Relaxed structures: CoNiF4

Films of CoNiF4 with (010) faces were cut to different thicknesses. Each has the bulk's composition, and bare surfaces. Indices refer to the conventional cell of the ordered crystal (Cmmm). On the tetragonal axes of the simpler crystal in which Co and Ni aren't told apart, (010) is of the type {110}. The in-plane lattice was held at the bulk's, and all atoms relaxed.

CoNiF4 (Cmmm), spin-polarized, relaxed in PBE (GPAW):
{"group": "Cmmm", "cell": {"a": 6.662, "b": 6.683, "c": 3.179}, "sites": [["Co", "2a", 0, 0, 0], ["F", "4g", 0.1956, 0.5, 0], ["F", "4j", 0, 0.1973, 0.5], ["Ni", "2c", 0, 0.5, 0.5]]}

The (010) surface of CoNiF4 (Cmmm), 6.7 Å film, spin-polarized, relaxed in PBE (GPAW):
12
Lattice="3.1787 0 0 0 6.6626 0 0 0 18.9692" pbc="T T F"
F 1.589 3.331 6.418
Co 0 3.331 7.589
F 0 1.257 7.771
F 0 5.405 7.771
Ni 1.589 0 7.99
F 1.589 3.331 8.998
F 1.589 0 9.971
Ni 1.589 3.331 10.98
F 0 2.074 11.198
F 0 4.588 11.198
Co 0 0 11.38
F 1.589 0 12.551

The (010) surface of CoNiF4 (Cmmm), 10.0 Å film, spin-polarized, relaxed in PBE (GPAW):
18
Lattice="3.1787 0 0 0 6.6626 0 0 0 22.3058" pbc="T T F"
F 1.589 3.331 6.537
F 0 1.254 7.706
Co 0 3.331 7.71
F 0 5.408 7.706
Ni 1.589 0 7.847
F 1.589 3.331 9.122
F 1.589 0 9.848
Co 0 0 11.153
F 0 2.022 11.153
Ni 1.589 3.331 11.153
F 0 4.64 11.153
F 1.589 0 12.458
F 1.589 3.331 13.184
Ni 1.589 0 14.459
F 0 1.254 14.6
Co 0 3.331 14.596
F 0 5.408 14.6
F 1.589 3.331 15.769

The (010) surface of CoNiF4 (Cmmm), 13.3 Å film, spin-polarized, relaxed in PBE (GPAW):
24
Lattice="3.1787 0 0 0 6.6626 0 0 0 25.6425" pbc="T T F"
F 1.589 3.331 6.477
Co 0 3.331 7.648
F 0 1.255 7.724
F 0 5.408 7.724
Ni 1.589 0 7.896
F 1.589 3.331 9.059
F 1.589 0 9.899
F 0 2.025 11.116
Ni 1.589 3.331 11.069
F 0 4.638 11.116
Co 0 0 11.219
F 1.589 0 12.533
F 1.589 3.331 13.11
Co 0 3.331 14.423
F 0 1.307 14.526
F 0 5.356 14.526
Ni 1.589 0 14.574
F 1.589 3.331 15.743
F 1.589 0 16.583
Ni 1.589 3.331 17.746
F 0 2.077 17.918
F 0 4.586 17.918
Co 0 0 17.994
F 1.589 0 19.165
